Relaxed structures: Na2NiO2

In Na2NiO2, one Ni atom in 7 was replaced by Cu, Ga or Au. All runs used one cell of 35 atoms, in which the atoms and the lattice relaxed.

Na2NiO2 (C2/m), relaxed in r2SCAN:
{"group": "C2/m", "cell": {"a": 5.349, "b": 9.451, "c": 2.827, "beta": 121.9}, "sites": [["Na", "4g", 0, 0.3228, 0], ["Ni", "2a", 0, 0, 0], ["O", "4h", 0, 0.1311, 0.5]]}

Na2NiO2 (started in C2/m), relaxed in PBEsol (doubtful: it relaxed to a cell whose proportions differ from the given one's by over 8%):
{"group": "Immm", "cell": {"a": 2.831, "b": 4.562, "c": 9.401}, "sites": [["Na", "4i", 0, 0, 0.3247], ["Ni", "2a", 0, 0, 0], ["O", "4j", 0, 0.5, 0.3695]]}

Cu substituting for Ni in Na2NiO2 (C2/m), 1 in 7, spin-polarized, relaxed in r2SCAN:
{"group": "C2/m", "cell": {"a": 13.888, "b": 9.501, "c": 7.271, "beta": 116.74}, "sites": [["Cu", "2a", 0, 0, 0], ["Na", "4g", 0, 0.3216, 0], ["Na", "8j", 0.07, 0.18, 0.7111], ["Na", "8j", 0.1447, 0.3244, 0.4319], ["Na", "8j", 0.2146, 0.1798, 0.1432], ["Ni", "4i", 0.0713, 0.5, 0.7137], ["Ni", "4i", 0.1437, 0, 0.4327], ["Ni", "4i", 0.2147, 0.5, 0.1404], ["O", "4h", 0, 0.3702, 0.5], ["O", "8j", 0.0746, 0.1334, 0.2229], ["O", "8j", 0.1426, 0.3694, 0.9272], ["O", "8j", 0.2142, 0.1303, 0.6463]]}

Cu substituting for Ni in Na2NiO2 (C2/m), 1 in 7, spin-polarized, relaxed in PBEsol (doubtful: it relaxed to a cell whose proportions differ from the given one's by over 8%):
{"group": "C2/m", "cell": {"a": 13.954, "b": 9.447, "c": 7.295, "beta": 116.87}, "sites": [["Cu", "2a", 0, 0, 0], ["Na", "4g", 0, 0.3236, 0], ["Na", "8j", 0.07, 0.1785, 0.7114], ["Na", "8j", 0.1446, 0.3264, 0.4316], ["Na", "8j", 0.2147, 0.1777, 0.1433], ["Ni", "4i", 0.0713, 0.5, 0.7138], ["Ni", "4i", 0.1438, 0, 0.4331], ["Ni", "4i", 0.2147, 0.5, 0.1403], ["O", "4h", 0, 0.3707, 0.5], ["O", "8j", 0.0748, 0.1329, 0.2235], ["O", "8j", 0.1425, 0.37, 0.9272], ["O", "8j", 0.2141, 0.1298, 0.6465]]}

Ga substituting for Ni in Na2NiO2 (C2/m), 1 in 7, spin-polarized, relaxed in r2SCAN:
{"group": "C2/m", "cell": {"a": 13.903, "b": 9.566, "c": 7.302, "beta": 116.37}, "sites": [["Ga", "2a", 0, 0, 0], ["Na", "4g", 0, 0.3299, 0], ["Na", "8j", 0.0713, 0.1835, 0.7088], ["Na", "8j", 0.1445, 0.3215, 0.4307], ["Na", "8j", 0.2151, 0.1827, 0.1424], ["Ni", "4i", 0.0713, 0.5, 0.7127], ["Ni", "4i", 0.1436, 0, 0.4323], ["Ni", "4i", 0.2151, 0.5, 0.1379], ["O", "4h", 0, 0.3706, 0.5], ["O", "8j", 0.0693, 0.1336, 0.2098], ["O", "8j", 0.1426, 0.3706, 0.9252], ["O", "8j", 0.2168, 0.1312, 0.652]]}

Ga substituting for Ni in Na2NiO2 (C2/m), 1 in 7, spin-polarized, relaxed in PBEsol (doubtful: it relaxed to a cell whose proportions differ from the given one's by over 8%):
{"group": "C2/m", "cell": {"a": 13.974, "b": 9.517, "c": 7.323, "beta": 116.62}, "sites": [["Ga", "2a", 0, 0, 0], ["Na", "4g", 0, 0.3314, 0], ["Na", "8j", 0.0715, 0.1819, 0.7091], ["Na", "8j", 0.1442, 0.3248, 0.4302], ["Na", "8j", 0.2161, 0.1812, 0.1442], ["Ni", "4i", 0.0714, 0.5, 0.7134], ["Ni", "4i", 0.1431, 0, 0.4308], ["Ni", "4i", 0.2155, 0.5, 0.1394], ["O", "4h", 0, 0.371, 0.5], ["O", "8j", 0.0708, 0.1332, 0.2135], ["O", "8j", 0.1428, 0.3709, 0.9269], ["O", "8j", 0.2156, 0.1298, 0.6485]]}

Au substituting for Ni in Na2NiO2 (C2/m), 1 in 7, spin-polarized, relaxed in r2SCAN:
{"group": "C2/m", "cell": {"a": 13.881, "b": 9.527, "c": 7.358, "beta": 115.86}, "sites": [["Au", "2a", 0, 0, 0], ["Na", "4g", 0, 0.3204, 0], ["Na", "8j", 0.0681, 0.1814, 0.7072], ["Na", "8j", 0.1491, 0.3283, 0.4429], ["Na", "8j", 0.2136, 0.1806, 0.1378], ["Ni", "4i", 0.0695, 0.5, 0.7107], ["Ni", "4i", 0.1504, 0, 0.4544], ["Ni", "4i", 0.211, 0.5, 0.1296], ["O", "4h", 0, 0.3711, 0.5], ["O", "8j", 0.0854, 0.1368, 0.2526], ["O", "8j", 0.1393, 0.3693, 0.921], ["O", "8j", 0.2179, 0.1298, 0.6614]]}

Au substituting for Ni in Na2NiO2 (C2/m), 1 in 7, spin-polarized, relaxed in PBEsol (doubtful: it relaxed to a cell whose proportions differ from the given one's by over 8%):
{"group": "C2/m", "cell": {"a": 13.939, "b": 9.48, "c": 7.385, "beta": 116.06}, "sites": [["Au", "2a", 0, 0, 0], ["Na", "4g", 0, 0.3233, 0], ["Na", "8j", 0.0682, 0.1796, 0.7075], ["Na", "8j", 0.1486, 0.3301, 0.4413], ["Na", "8j", 0.214, 0.1786, 0.1383], ["Ni", "4i", 0.0694, 0.5, 0.7108], ["Ni", "4i", 0.1506, 0, 0.4546], ["Ni", "4i", 0.211, 0.5, 0.1296], ["O", "4h", 0, 0.3717, 0.5], ["O", "8j", 0.0856, 0.1356, 0.2528], ["O", "8j", 0.1392, 0.3699, 0.921], ["O", "8j", 0.2179, 0.1294, 0.6616]]}
